Relaxed structures: Rb3CoH6

Biaxial strain was applied to Rb3CoH6 in the (111) plane. Positive strain is tensile. Indices refer to the conventional cell of the ordered crystal (Fm-3m). The atoms and the rest of the lattice relaxed, so that the only stress is the imposed one.

Rb3CoH6 (Fm-3m), relaxed in optB86b-vdW (VASP):
{"group": "Fm-3m", "cell": {"a": 8.454}, "sites": [["Co", "4b", 0, 0, 0.5], ["H", "24e", 0, 0, 0.3146], ["Rb", "4a", 0, 0, 0], ["Rb", "8c", 0.25, 0.25, 0.25]]}

Rb3CoH6 (Fm-3m), relaxed in MS2 (VASP):
{"group": "Fm-3m", "cell": {"a": 8.521}, "sites": [["Co", "4b", 0, 0, 0.5], ["H", "24e", 0, 0, 0.3148], ["Rb", "4a", 0, 0, 0], ["Rb", "8c", 0.25, 0.25, 0.25]]}

Rb3CoH6 (Fm-3m), -1.2% biaxial strain in the (111) plane, relaxed in HSE06 (VASP):
{"group": "R-3m", "cell": {"a": 5.967, "c": 14.956}, "sites": [["Co", "3b", 0, 0, 0.5], ["H", "18h", 0.0865, 0.5433, 0.2271], ["Rb", "3a", 0, 0, 0], ["Rb", "6c", 0, 0, 0.2487]]}

Rb3CoH6 (Fm-3m), -1.2% biaxial strain in the (111) plane, relaxed in PBEsol (GPAW):
{"group": "R-3m", "cell": {"a": 5.883, "c": 14.727}, "sites": [["Co", "3b", 0, 0, 0.5], ["H", "18h", 0.0848, 0.5424, 0.2276], ["Rb", "3a", 0, 0, 0], ["Rb", "6c", 0, 0, 0.2492]]}

Rb3CoH6 (Fm-3m), -1.2% biaxial strain in the (111) plane, relaxed in r2SCAN (VASP):
{"group": "R-3m", "cell": {"a": 5.937, "c": 14.86}, "sites": [["Co", "3b", 0, 0, 0.5], ["H", "18h", 0.0865, 0.5433, 0.2271], ["Rb", "3a", 0, 0, 0], ["Rb", "6c", 0, 0, 0.2493]]}

Rb3CoH6 (Fm-3m), -1.2% biaxial strain in the (111) plane, relaxed in MS2 (VASP):
{"group": "R-3m", "cell": {"a": 5.952, "c": 14.917}, "sites": [["Co", "3b", 0, 0, 0.5], ["H", "18h", 0.0841, 0.542, 0.2277], ["Rb", "3a", 0, 0, 0], ["Rb", "6c", 0, 0, 0.2489]]}

Rb3CoH6 (Fm-3m), +1.2% biaxial strain in the (111) plane, relaxed in HSE06 (VASP):
{"group": "R-3m", "cell": {"a": 6.112, "c": 14.67}, "sites": [["Co", "3b", 0, 0, 0.5], ["H", "18h", 0.0912, 0.5456, 0.2283], ["Rb", "3a", 0, 0, 0], ["Rb", "6c", 0, 0, 0.2511]]}

Rb3CoH6 (Fm-3m), +1.2% biaxial strain in the (111) plane, relaxed in PBEsol (GPAW):
{"group": "R-3m", "cell": {"a": 6.026, "c": 14.463}, "sites": [["Co", "3b", 0, 0, 0.5], ["H", "18h", 0.0896, 0.5448, 0.2287], ["Rb", "3a", 0, 0, 0], ["Rb", "6c", 0, 0, 0.2508]]}

Rb3CoH6 (Fm-3m), +1.2% biaxial strain in the (111) plane, relaxed in r2SCAN (VASP):
{"group": "R-3m", "cell": {"a": 6.081, "c": 14.595}, "sites": [["Co", "3b", 0, 0, 0.5], ["H", "18h", 0.0913, 0.5456, 0.2283], ["Rb", "3a", 0, 0, 0], ["Rb", "6c", 0, 0, 0.2507]]}

Rb3CoH6 (Fm-3m), +1.2% biaxial strain in the (111) plane, relaxed in MS2 (VASP):
{"group": "R-3m", "cell": {"a": 6.097, "c": 14.63}, "sites": [["Co", "3b", 0, 0, 0.5], ["H", "18h", 0.0887, 0.5444, 0.2289], ["Rb", "3a", 0, 0, 0], ["Rb", "6c", 0, 0, 0.2509]]}

Rb3CoH6 (Fm-3m), +2.4% biaxial strain in the (111) plane, relaxed in HSE06 (VASP):
{"group": "R-3m", "cell": {"a": 6.185, "c": 14.561}, "sites": [["Co", "3b", 0, 0, 0.5], ["H", "18h", 0.0934, 0.5467, 0.2287], ["Rb", "3a", 0, 0, 0], ["Rb", "6c", 0, 0, 0.2521]]}

Rb3CoH6 (Fm-3m), +2.4% biaxial strain in the (111) plane, relaxed in PBEsol (GPAW):
{"group": "R-3m", "cell": {"a": 6.097, "c": 14.358}, "sites": [["Co", "3b", 0, 0, 0.5], ["H", "18h", 0.0918, 0.5459, 0.2291], ["Rb", "3a", 0, 0, 0], ["Rb", "6c", 0, 0, 0.2515]]}

Rb3CoH6 (Fm-3m), +2.4% biaxial strain in the (111) plane, relaxed in r2SCAN (VASP):
{"group": "R-3m", "cell": {"a": 6.153, "c": 14.489}, "sites": [["Co", "3b", 0, 0, 0.5], ["H", "18h", 0.0935, 0.5467, 0.2287], ["Rb", "3a", 0, 0, 0], ["Rb", "6c", 0, 0, 0.2513]]}

Rb3CoH6 (Fm-3m), +2.4% biaxial strain in the (111) plane, relaxed in optB86b-vdW (VASP):
{"group": "R-3m", "cell": {"a": 6.122, "c": 14.418}, "sites": [["Co", "3b", 0, 0, 0.5], ["H", "18h", 0.0905, 0.5453, 0.2294], ["Rb", "3a", 0, 0, 0], ["Rb", "6c", 0, 0, 0.2513]]}

Rb3CoH6 (Fm-3m), +2.4% biaxial strain in the (111) plane, relaxed in MS2 (VASP):
{"group": "R-3m", "cell": {"a": 6.169, "c": 14.524}, "sites": [["Co", "3b", 0, 0, 0.5], ["H", "18h", 0.0909, 0.5455, 0.2294], ["Rb", "3a", 0, 0, 0], ["Rb", "6c", 0, 0, 0.2518]]}

Rb3CoH6 (Fm-3m), +2.4% biaxial strain in the (111) plane, other dimensions held, relaxed in HSE06 (VASP):
{"group": "R-3m", "cell": {"a": 6.185, "c": 14.794}, "sites": [["Co", "3b", 0, 0, 0.5], ["H", "18h", 0.0932, 0.5466, 0.228], ["Rb", "3a", 0, 0, 0], ["Rb", "6c", 0, 0, 0.2516]]}

Rb3CoH6 (Fm-3m), +2.4% biaxial strain in the (111) plane, other dimensions held, relaxed in PBEsol (GPAW):
{"group": "R-3m", "cell": {"a": 6.097, "c": 14.585}, "sites": [["Co", "3b", 0, 0, 0.5], ["H", "18h", 0.0917, 0.5458, 0.2284], ["Rb", "3a", 0, 0, 0], ["Rb", "6c", 0, 0, 0.2512]]}

Rb3CoH6 (Fm-3m), +2.4% biaxial strain in the (111) plane, other dimensions held, relaxed in r2SCAN (VASP):
{"group": "R-3m", "cell": {"a": 6.153, "c": 14.72}, "sites": [["Co", "3b", 0, 0, 0.5], ["H", "18h", 0.0933, 0.5466, 0.228], ["Rb", "3a", 0, 0, 0], ["Rb", "6c", 0, 0, 0.2511]]}

Rb3CoH6 (Fm-3m), +2.4% biaxial strain in the (111) plane, other dimensions held, relaxed in MS2 (VASP):
{"group": "R-3m", "cell": {"a": 6.169, "c": 14.758}, "sites": [["Co", "3b", 0, 0, 0.5], ["H", "18h", 0.0907, 0.5453, 0.2286], ["Rb", "3a", 0, 0, 0], ["Rb", "6c", 0, 0, 0.2514]]}
